Relaxed structures: Ga5Al2As4Sb3

Biaxial strain was applied to Ga5Al2As4Sb3 in the (10-10) plane. Positive strain is tensile. Indices refer to the conventional cell of the ordered crystal (R3m). The atoms and the rest of the lattice relaxed, so that the only stress is the imposed one.

Ga5Al2As4Sb3 (R3m), relaxed in GAM (VASP):
{"group": "R3m", "cell": {"a": 4.268, "c": 73.138}, "sites": [["Al", "3a", 0, 0, 0.2827], ["Al", "3a", 0, 0, 0.8588], ["As", "3a", 0, 0, 0.4638], ["As", "3a", 0, 0, 0.6056], ["As", "3a", 0, 0, 0.7516], ["As", "3a", 0, 0, 0.8931], ["Ga", "3a", 0, 0, 0], ["Ga", "3a", 0, 0, 0.1415], ["Ga", "3a", 0, 0, 0.4292], ["Ga", "3a", 0, 0, 0.5708], ["Ga", "3a", 0, 0, 0.7172], ["Sb", "3a", 0, 0, 0.0371], ["Sb", "3a", 0, 0, 0.1788], ["Sb", "3a", 0, 0, 0.3198]]}

Ga5Al2As4Sb3 (R3m), relaxed in r2SCAN+D4 (our DFT code):
{"group": "R3m", "cell": {"a": 4.141, "c": 71.069}, "sites": [["Al", "3a", 0, 0, 0.2826], ["Al", "3a", 0, 0, 0.8588], ["As", "3a", 0, 0, 0.4637], ["As", "3a", 0, 0, 0.6054], ["As", "3a", 0, 0, 0.7518], ["As", "3a", 0, 0, 0.8933], ["Ga", "3a", 0, 0, 0.0004], ["Ga", "3a", 0, 0, 0.1411], ["Ga", "3a", 0, 0, 0.4292], ["Ga", "3a", 0, 0, 0.5708], ["Ga", "3a", 0, 0, 0.7175], ["Sb", "3a", 0, 0, 0.0372], ["Sb", "3a", 0, 0, 0.1782], ["Sb", "3a", 0, 0, 0.32]]}

Ga5Al2As4Sb3 (R3m), relaxed in HSE06 (our DFT code):
{"group": "R3m", "cell": {"a": 4.161, "c": 71.453}, "sites": [["Al", "3a", 0, 0, 0.2827], ["Al", "3a", 0, 0, 0.8589], ["As", "3a", 0, 0, 0.4637], ["As", "3a", 0, 0, 0.6055], ["As", "3a", 0, 0, 0.7517], ["As", "3a", 0, 0, 0.8933], ["Ga", "3a", 0, 0, 0.0002], ["Ga", "3a", 0, 0, 0.1412], ["Ga", "3a", 0, 0, 0.4292], ["Ga", "3a", 0, 0, 0.5709], ["Ga", "3a", 0, 0, 0.7173], ["Sb", "3a", 0, 0, 0.0372], ["Sb", "3a", 0, 0, 0.1783], ["Sb", "3a", 0, 0, 0.32]]}

Ga5Al2As4Sb3 (R3m), relaxed in HISS (our DFT code):
{"group": "R3m", "cell": {"a": 4.134, "c": 71.046}, "sites": [["Al", "3a", 0, 0, 0.2827], ["Al", "3a", 0, 0, 0.8588], ["As", "3a", 0, 0, 0.4637], ["As", "3a", 0, 0, 0.6054], ["As", "3a", 0, 0, 0.7517], ["As", "3a", 0, 0, 0.8933], ["Ga", "3a", 0, 0, 0.0004], ["Ga", "3a", 0, 0, 0.1411], ["Ga", "3a", 0, 0, 0.4292], ["Ga", "3a", 0, 0, 0.5709], ["Ga", "3a", 0, 0, 0.7174], ["Sb", "3a", 0, 0, 0.0372], ["Sb", "3a", 0, 0, 0.1782], ["Sb", "3a", 0, 0, 0.3201]]}

Ga5Al2As4Sb3 (R3m), -0.5% biaxial strain in the (10-10) plane, relaxed in r2SCAN (our DFT code):
{"group": "Cm", "cell": {"a": 7.225, "b": 4.138, "c": 23.781, "beta": 95.68}, "sites": [["Al", "2a", 0.1408, 0, 0.4235], ["Al", "2a", 0.2173, 0.5, 0.1525], ["As", "2a", 0.0366, 0.5, 0.6088], ["As", "2a", 0.107, 0, 0.3199], ["As", "2a", 0.2485, 0, 0.7444], ["As", "2a", 0.3949, 0, 0.1837], ["Ga", "2a", 0.0707, 0.5, 0.7124], ["Ga", "2a", 0.282, 0, 0.8476], ["Ga", "2a", 0.3588, 0.5, 0.5768], ["Ga", "2a", 0.4292, 0, 0.2878], ["Ga", "2a", 0.4989, 0.5, 0.9991], ["Sb", "2a", 0.1801, 0.5, 0.04], ["Sb", "2a", 0.3221, 0.5, 0.4652], ["Sb", "2a", 0.4632, 0.5, 0.8882]]}

Ga5Al2As4Sb3 (R3m), -0.5% biaxial strain in the (10-10) plane, relaxed in PBEsol (our DFT code):
{"group": "Cm", "cell": {"a": 7.215, "b": 4.129, "c": 23.724, "beta": 95.68}, "sites": [["Al", "2a", 0.1408, 0, 0.4236], ["Al", "2a", 0.2172, 0.5, 0.1527], ["As", "2a", 0.0366, 0.5, 0.6085], ["As", "2a", 0.107, 0, 0.3198], ["As", "2a", 0.2488, 0, 0.744], ["As", "2a", 0.3948, 0, 0.1838], ["Ga", "2a", 0.0709, 0.5, 0.7123], ["Ga", "2a", 0.2816, 0, 0.8472], ["Ga", "2a", 0.3589, 0.5, 0.577], ["Ga", "2a", 0.4293, 0, 0.2882], ["Ga", "2a", 0.4983, 0.5, 0.999], ["Sb", "2a", 0.1799, 0.5, 0.0401], ["Sb", "2a", 0.3223, 0.5, 0.4655], ["Sb", "2a", 0.4635, 0.5, 0.8883]]}

Ga5Al2As4Sb3 (R3m), -0.5% biaxial strain in the (10-10) plane, relaxed in r2SCAN+D4 (our DFT code):
{"group": "Cm", "cell": {"a": 7.195, "b": 4.12, "c": 23.688, "beta": 95.67}, "sites": [["Al", "2a", 0.1408, 0, 0.4235], ["Al", "2a", 0.2172, 0.5, 0.1524], ["As", "2a", 0.0366, 0.5, 0.6088], ["As", "2a", 0.107, 0, 0.3199], ["As", "2a", 0.2486, 0, 0.7443], ["As", "2a", 0.3948, 0, 0.1836], ["Ga", "2a", 0.0708, 0.5, 0.7125], ["Ga", "2a", 0.282, 0, 0.8476], ["Ga", "2a", 0.3588, 0.5, 0.5769], ["Ga", "2a", 0.4292, 0, 0.2877], ["Ga", "2a", 0.4989, 0.5, 0.999], ["Sb", "2a", 0.18, 0.5, 0.04], ["Sb", "2a", 0.3221, 0.5, 0.4654], ["Sb", "2a", 0.4631, 0.5, 0.8882]]}

Ga5Al2As4Sb3 (R3m), -0.5% biaxial strain in the (10-10) plane, relaxed in HSE06 (our DFT code):
{"group": "Cm", "cell": {"a": 7.227, "b": 4.141, "c": 23.816, "beta": 95.68}, "sites": [["Al", "2a", 0.1407, 0, 0.4235], ["Al", "2a", 0.2172, 0.5, 0.1521], ["As", "2a", 0.0365, 0.5, 0.6087], ["As", "2a", 0.107, 0, 0.3199], ["As", "2a", 0.2485, 0, 0.7447], ["As", "2a", 0.3948, 0, 0.1835], ["Ga", "2a", 0.0708, 0.5, 0.7126], ["Ga", "2a", 0.2824, 0, 0.8481], ["Ga", "2a", 0.3587, 0.5, 0.5765], ["Ga", "2a", 0.4291, 0, 0.2875], ["Ga", "2a", 0.4994, 0.5, 0.9993], ["Sb", "2a", 0.1801, 0.5, 0.0401], ["Sb", "2a", 0.3219, 0.5, 0.465], ["Sb", "2a", 0.4629, 0.5, 0.8885]]}

Ga5Al2As4Sb3 (R3m), -0.5% biaxial strain in the (10-10) plane, relaxed in HISS (our DFT code):
{"group": "Cm", "cell": {"a": 7.179, "b": 4.113, "c": 23.68, "beta": 95.67}, "sites": [["Al", "2a", 0.1408, 0, 0.4236], ["Al", "2a", 0.2172, 0.5, 0.152], ["As", "2a", 0.0366, 0.5, 0.6089], ["As", "2a", 0.107, 0, 0.3199], ["As", "2a", 0.2485, 0, 0.7446], ["As", "2a", 0.3949, 0, 0.1837], ["Ga", "2a", 0.0708, 0.5, 0.7126], ["Ga", "2a", 0.2823, 0, 0.8479], ["Ga", "2a", 0.3588, 0.5, 0.5768], ["Ga", "2a", 0.4291, 0, 0.2875], ["Ga", "2a", 0.4991, 0.5, 0.999], ["Sb", "2a", 0.1799, 0.5, 0.0397], ["Sb", "2a", 0.3221, 0.5, 0.4654], ["Sb", "2a", 0.463, 0.5, 0.8883]]}

Ga5Al2As4Sb3 (R3m), -1% biaxial strain in the (10-10) plane, relaxed in r2SCAN (our DFT code):
{"group": "Cm", "cell": {"a": 7.248, "b": 4.117, "c": 23.658, "beta": 95.59}, "sites": [["Al", "2a", 0.1404, 0, 0.4236], ["Al", "2a", 0.2168, 0.5, 0.1526], ["As", "2a", 0.0369, 0.5, 0.6087], ["As", "2a", 0.1073, 0, 0.3198], ["As", "2a", 0.249, 0, 0.7442], ["As", "2a", 0.3949, 0, 0.1836], ["Ga", "2a", 0.0709, 0.5, 0.7125], ["Ga", "2a", 0.2815, 0, 0.8477], ["Ga", "2a", 0.3588, 0.5, 0.5769], ["Ga", "2a", 0.4292, 0, 0.2879], ["Ga", "2a", 0.4984, 0.5, 0.9992], ["Sb", "2a", 0.1802, 0.5, 0.04], ["Sb", "2a", 0.3224, 0.5, 0.4652], ["Sb", "2a", 0.4633, 0.5, 0.8882]]}

Ga5Al2As4Sb3 (R3m), -1% biaxial strain in the (10-10) plane, relaxed in PBEsol (our DFT code):
{"group": "Cm", "cell": {"a": 7.239, "b": 4.108, "c": 23.601, "beta": 95.59}, "sites": [["Al", "2a", 0.1403, 0, 0.4237], ["Al", "2a", 0.2169, 0.5, 0.1528], ["As", "2a", 0.0369, 0.5, 0.6084], ["As", "2a", 0.1074, 0, 0.3196], ["As", "2a", 0.2494, 0, 0.7439], ["As", "2a", 0.3951, 0, 0.1837], ["Ga", "2a", 0.071, 0.5, 0.7124], ["Ga", "2a", 0.2812, 0, 0.8473], ["Ga", "2a", 0.3588, 0.5, 0.5771], ["Ga", "2a", 0.4292, 0, 0.2882], ["Ga", "2a", 0.4975, 0.5, 0.9991], ["Sb", "2a", 0.1798, 0.5, 0.0401], ["Sb", "2a", 0.3226, 0.5, 0.4654], ["Sb", "2a", 0.4638, 0.5, 0.8882]]}

Ga5Al2As4Sb3 (R3m), -1% biaxial strain in the (10-10) plane, relaxed in r2SCAN+D4 (our DFT code):
{"group": "Cm", "cell": {"a": 7.218, "b": 4.1, "c": 23.565, "beta": 95.58}, "sites": [["Al", "2a", 0.1404, 0, 0.4236], ["Al", "2a", 0.2169, 0.5, 0.1526], ["As", "2a", 0.0369, 0.5, 0.6087], ["As", "2a", 0.1073, 0, 0.3197], ["As", "2a", 0.249, 0, 0.7442], ["As", "2a", 0.395, 0, 0.1835], ["Ga", "2a", 0.0708, 0.5, 0.7126], ["Ga", "2a", 0.2815, 0, 0.8476], ["Ga", "2a", 0.3588, 0.5, 0.577], ["Ga", "2a", 0.4291, 0, 0.2878], ["Ga", "2a", 0.4982, 0.5, 0.9991], ["Sb", "2a", 0.1801, 0.5, 0.04], ["Sb", "2a", 0.3225, 0.5, 0.4653], ["Sb", "2a", 0.4634, 0.5, 0.8882]]}

Ga5Al2As4Sb3 (R3m), -1% biaxial strain in the (10-10) plane, relaxed in HSE06 (our DFT code):
{"group": "Cm", "cell": {"a": 7.248, "b": 4.12, "c": 23.693, "beta": 95.59}, "sites": [["Al", "2a", 0.1403, 0, 0.4236], ["Al", "2a", 0.2169, 0.5, 0.1522], ["As", "2a", 0.0368, 0.5, 0.6086], ["As", "2a", 0.1073, 0, 0.3198], ["As", "2a", 0.2488, 0, 0.7445], ["As", "2a", 0.395, 0, 0.1834], ["Ga", "2a", 0.0708, 0.5, 0.7127], ["Ga", "2a", 0.282, 0, 0.8482], ["Ga", "2a", 0.3586, 0.5, 0.5766], ["Ga", "2a", 0.4291, 0, 0.2875], ["Ga", "2a", 0.4989, 0.5, 0.9994], ["Sb", "2a", 0.1803, 0.5, 0.04], ["Sb", "2a", 0.3222, 0.5, 0.465], ["Sb", "2a", 0.4631, 0.5, 0.8884]]}

Ga5Al2As4Sb3 (R3m), -1% biaxial strain in the (10-10) plane, relaxed in HISS (our DFT code):
{"group": "Cm", "cell": {"a": 7.2, "b": 4.093, "c": 23.557, "beta": 95.59}, "sites": [["Al", "2a", 0.1403, 0, 0.4237], ["Al", "2a", 0.2168, 0.5, 0.1521], ["As", "2a", 0.0369, 0.5, 0.6088], ["As", "2a", 0.1073, 0, 0.3198], ["As", "2a", 0.2488, 0, 0.7445], ["As", "2a", 0.395, 0, 0.1836], ["Ga", "2a", 0.0708, 0.5, 0.7127], ["Ga", "2a", 0.2819, 0, 0.848], ["Ga", "2a", 0.3587, 0.5, 0.5769], ["Ga", "2a", 0.4291, 0, 0.2875], ["Ga", "2a", 0.4987, 0.5, 0.9991], ["Sb", "2a", 0.1802, 0.5, 0.0397], ["Sb", "2a", 0.3223, 0.5, 0.4654], ["Sb", "2a", 0.4632, 0.5, 0.8882]]}

Ga5Al2As4Sb3 (R3m), -1.5% biaxial strain in the (10-10) plane, relaxed in r2SCAN (our DFT code):
{"group": "Cm", "cell": {"a": 7.27, "b": 4.096, "c": 23.534, "beta": 95.5}, "sites": [["Al", "2a", 0.1399, 0, 0.4237], ["Al", "2a", 0.2166, 0.5, 0.1528], ["As", "2a", 0.0372, 0.5, 0.6086], ["As", "2a", 0.1077, 0, 0.3197], ["As", "2a", 0.2494, 0, 0.7441], ["As", "2a", 0.3951, 0, 0.1835], ["Ga", "2a", 0.0709, 0.5, 0.7126], ["Ga", "2a", 0.2811, 0, 0.8477], ["Ga", "2a", 0.3587, 0.5, 0.577], ["Ga", "2a", 0.4292, 0, 0.288], ["Ga", "2a", 0.4976, 0.5, 0.9993], ["Sb", "2a", 0.1801, 0.5, 0.04], ["Sb", "2a", 0.3227, 0.5, 0.4651], ["Sb", "2a", 0.4637, 0.5, 0.8881]]}

Ga5Al2As4Sb3 (R3m), -1.5% biaxial strain in the (10-10) plane, relaxed in PBEsol (our DFT code):
{"group": "Cm", "cell": {"a": 7.263, "b": 4.088, "c": 23.478, "beta": 95.49}, "sites": [["Al", "2a", 0.1399, 0, 0.4238], ["Al", "2a", 0.2166, 0.5, 0.1529], ["As", "2a", 0.0372, 0.5, 0.6083], ["As", "2a", 0.1078, 0, 0.3195], ["As", "2a", 0.2498, 0, 0.7437], ["As", "2a", 0.3953, 0, 0.1835], ["Ga", "2a", 0.0711, 0.5, 0.7125], ["Ga", "2a", 0.2809, 0, 0.8474], ["Ga", "2a", 0.3586, 0.5, 0.5773], ["Ga", "2a", 0.4292, 0, 0.2883], ["Ga", "2a", 0.4968, 0.5, 0.9992], ["Sb", "2a", 0.1798, 0.5, 0.04], ["Sb", "2a", 0.3228, 0.5, 0.4654], ["Sb", "2a", 0.4642, 0.5, 0.8881]]}

Ga5Al2As4Sb3 (R3m), -1.5% biaxial strain in the (10-10) plane, relaxed in GAM (VASP):
{"group": "Cm", "cell": {"a": 7.453, "b": 4.205, "c": 24.128, "beta": 95.56}, "sites": [["Al", "2a", 0.1398, 0, 0.4235], ["Al", "2a", 0.2168, 0.5, 0.1529], ["As", "2a", 0.0378, 0.5, 0.6079], ["As", "2a", 0.1067, 0, 0.3205], ["As", "2a", 0.25, 0, 0.7444], ["As", "2a", 0.3945, 0, 0.1834], ["Ga", "2a", 0.0718, 0.5, 0.7121], ["Ga", "2a", 0.2808, 0, 0.848], ["Ga", "2a", 0.3594, 0.5, 0.5755], ["Ga", "2a", 0.4282, 0, 0.2882], ["Ga", "2a", 0.4981, 0.5, 0.0004], ["Sb", "2a", 0.1806, 0.5, 0.0411], ["Sb", "2a", 0.3217, 0.5, 0.4632], ["Sb", "2a", 0.4637, 0.5, 0.8888]]}

Ga5Al2As4Sb3 (R3m), -1.5% biaxial strain in the (10-10) plane, relaxed in r2SCAN+D4 (our DFT code):
{"group": "Cm", "cell": {"a": 7.242, "b": 4.079, "c": 23.442, "beta": 95.49}, "sites": [["Al", "2a", 0.1399, 0, 0.4236], ["Al", "2a", 0.2167, 0.5, 0.1528], ["As", "2a", 0.0372, 0.5, 0.6086], ["As", "2a", 0.1077, 0, 0.3196], ["As", "2a", 0.2494, 0, 0.744], ["As", "2a", 0.3952, 0, 0.1834], ["Ga", "2a", 0.0709, 0.5, 0.7126], ["Ga", "2a", 0.2811, 0, 0.8476], ["Ga", "2a", 0.3587, 0.5, 0.5771], ["Ga", "2a", 0.4291, 0, 0.288], ["Ga", "2a", 0.4975, 0.5, 0.9993], ["Sb", "2a", 0.1801, 0.5, 0.04], ["Sb", "2a", 0.3228, 0.5, 0.4652], ["Sb", "2a", 0.4637, 0.5, 0.8881]]}

Ga5Al2As4Sb3 (R3m), -1.5% biaxial strain in the (10-10) plane, relaxed in HSE06 (our DFT code):
{"group": "Cm", "cell": {"a": 7.27, "b": 4.099, "c": 23.569, "beta": 95.5}, "sites": [["Al", "2a", 0.1398, 0, 0.4236], ["Al", "2a", 0.2167, 0.5, 0.1523], ["As", "2a", 0.0371, 0.5, 0.6085], ["As", "2a", 0.1077, 0, 0.3197], ["As", "2a", 0.2492, 0, 0.7444], ["As", "2a", 0.3952, 0, 0.1833], ["Ga", "2a", 0.0707, 0.5, 0.7128], ["Ga", "2a", 0.2816, 0, 0.8483], ["Ga", "2a", 0.3585, 0.5, 0.5767], ["Ga", "2a", 0.4291, 0, 0.2876], ["Ga", "2a", 0.4983, 0.5, 0.9995], ["Sb", "2a", 0.1804, 0.5, 0.04], ["Sb", "2a", 0.3225, 0.5, 0.4649], ["Sb", "2a", 0.4633, 0.5, 0.8883]]}

Ga5Al2As4Sb3 (R3m), -1.5% biaxial strain in the (10-10) plane, relaxed in HISS (our DFT code):
{"group": "Cm", "cell": {"a": 7.221, "b": 4.072, "c": 23.435, "beta": 95.5}, "sites": [["Al", "2a", 0.1399, 0, 0.4237], ["Al", "2a", 0.2167, 0.5, 0.1522], ["As", "2a", 0.0371, 0.5, 0.6087], ["As", "2a", 0.1076, 0, 0.3196], ["As", "2a", 0.2492, 0, 0.7444], ["As", "2a", 0.3953, 0, 0.1834], ["Ga", "2a", 0.0707, 0.5, 0.7128], ["Ga", "2a", 0.2815, 0, 0.8481], ["Ga", "2a", 0.3586, 0.5, 0.577], ["Ga", "2a", 0.4291, 0, 0.2876], ["Ga", "2a", 0.4981, 0.5, 0.9992], ["Sb", "2a", 0.1802, 0.5, 0.0397], ["Sb", "2a", 0.3226, 0.5, 0.4653], ["Sb", "2a", 0.4634, 0.5, 0.8882]]}

Ga5Al2As4Sb3 (R3m), -1.5% biaxial strain in the (10-10) plane, other dimensions held, relaxed in r2SCAN (our DFT code):
{"group": "Cm", "cell": {"a": 7.203, "b": 4.096, "c": 23.549, "beta": 95.85}, "sites": [["Al", "2a", 0.1403, 0, 0.4235], ["Al", "2a", 0.2166, 0.5, 0.1526], ["As", "2a", 0.0366, 0.5, 0.6087], ["As", "2a", 0.1075, 0, 0.3197], ["As", "2a", 0.2492, 0, 0.7442], ["As", "2a", 0.3948, 0, 0.1835], ["Ga", "2a", 0.0709, 0.5, 0.7126], ["Ga", "2a", 0.2818, 0, 0.8476], ["Ga", "2a", 0.3583, 0.5, 0.577], ["Ga", "2a", 0.4291, 0, 0.2878], ["Ga", "2a", 0.4981, 0.5, 0.9992], ["Sb", "2a", 0.1803, 0.5, 0.0401], ["Sb", "2a", 0.3227, 0.5, 0.4653], ["Sb", "2a", 0.4639, 0.5, 0.8882]]}

Ga5Al2As4Sb3 (R3m), -1.5% biaxial strain in the (10-10) plane, other dimensions held, relaxed in PBEsol (our DFT code):
{"group": "Cm", "cell": {"a": 7.188, "b": 4.088, "c": 23.493, "beta": 95.85}, "sites": [["Al", "2a", 0.1403, 0, 0.4236], ["Al", "2a", 0.2164, 0.5, 0.1529], ["As", "2a", 0.0366, 0.5, 0.6084], ["As", "2a", 0.1075, 0, 0.3195], ["As", "2a", 0.2496, 0, 0.7438], ["As", "2a", 0.3947, 0, 0.1836], ["Ga", "2a", 0.0711, 0.5, 0.7124], ["Ga", "2a", 0.2815, 0, 0.8472], ["Ga", "2a", 0.3583, 0.5, 0.5772], ["Ga", "2a", 0.4292, 0, 0.2882], ["Ga", "2a", 0.4974, 0.5, 0.9991], ["Sb", "2a", 0.18, 0.5, 0.0402], ["Sb", "2a", 0.3229, 0.5, 0.4656], ["Sb", "2a", 0.4644, 0.5, 0.8883]]}

Ga5Al2As4Sb3 (R3m), -1.5% biaxial strain in the (10-10) plane, other dimensions held, relaxed in r2SCAN+D4 (our DFT code):
{"group": "Cm", "cell": {"a": 7.173, "b": 4.079, "c": 23.457, "beta": 95.85}, "sites": [["Al", "2a", 0.1403, 0, 0.4235], ["Al", "2a", 0.2166, 0.5, 0.1526], ["As", "2a", 0.0366, 0.5, 0.6087], ["As", "2a", 0.1075, 0, 0.3196], ["As", "2a", 0.2491, 0, 0.7441], ["As", "2a", 0.3948, 0, 0.1835], ["Ga", "2a", 0.0708, 0.5, 0.7126], ["Ga", "2a", 0.2818, 0, 0.8476], ["Ga", "2a", 0.3583, 0.5, 0.5771], ["Ga", "2a", 0.4291, 0, 0.2878], ["Ga", "2a", 0.4981, 0.5, 0.9991], ["Sb", "2a", 0.1803, 0.5, 0.0401], ["Sb", "2a", 0.3228, 0.5, 0.4655], ["Sb", "2a", 0.4639, 0.5, 0.8882]]}

Ga5Al2As4Sb3 (R3m), -1.5% biaxial strain in the (10-10) plane, other dimensions held, relaxed in HSE06 (our DFT code):
{"group": "Cm", "cell": {"a": 7.208, "b": 4.099, "c": 23.584, "beta": 95.85}, "sites": [["Al", "2a", 0.1401, 0, 0.4235], ["Al", "2a", 0.2166, 0.5, 0.1523], ["As", "2a", 0.0367, 0.5, 0.6086], ["As", "2a", 0.1075, 0, 0.3197], ["As", "2a", 0.249, 0, 0.7444], ["As", "2a", 0.3949, 0, 0.1834], ["Ga", "2a", 0.0707, 0.5, 0.7127], ["Ga", "2a", 0.2821, 0, 0.848], ["Ga", "2a", 0.3583, 0.5, 0.5767], ["Ga", "2a", 0.429, 0, 0.2876], ["Ga", "2a", 0.4986, 0.5, 0.9994], ["Sb", "2a", 0.1805, 0.5, 0.0402], ["Sb", "2a", 0.3225, 0.5, 0.4651], ["Sb", "2a", 0.4637, 0.5, 0.8884]]}

Ga5Al2As4Sb3 (R3m), -1.5% biaxial strain in the (10-10) plane, other dimensions held, relaxed in HISS (our DFT code):
{"group": "Cm", "cell": {"a": 7.16, "b": 4.072, "c": 23.449, "beta": 95.84}, "sites": [["Al", "2a", 0.1402, 0, 0.4236], ["Al", "2a", 0.2166, 0.5, 0.1522], ["As", "2a", 0.0367, 0.5, 0.6088], ["As", "2a", 0.1075, 0, 0.3197], ["As", "2a", 0.2489, 0, 0.7444], ["As", "2a", 0.395, 0, 0.1835], ["Ga", "2a", 0.0706, 0.5, 0.7127], ["Ga", "2a", 0.282, 0, 0.8479], ["Ga", "2a", 0.3583, 0.5, 0.577], ["Ga", "2a", 0.429, 0, 0.2876], ["Ga", "2a", 0.4984, 0.5, 0.9991], ["Sb", "2a", 0.1804, 0.5, 0.0398], ["Sb", "2a", 0.3226, 0.5, 0.4655], ["Sb", "2a", 0.4638, 0.5, 0.8883]]}
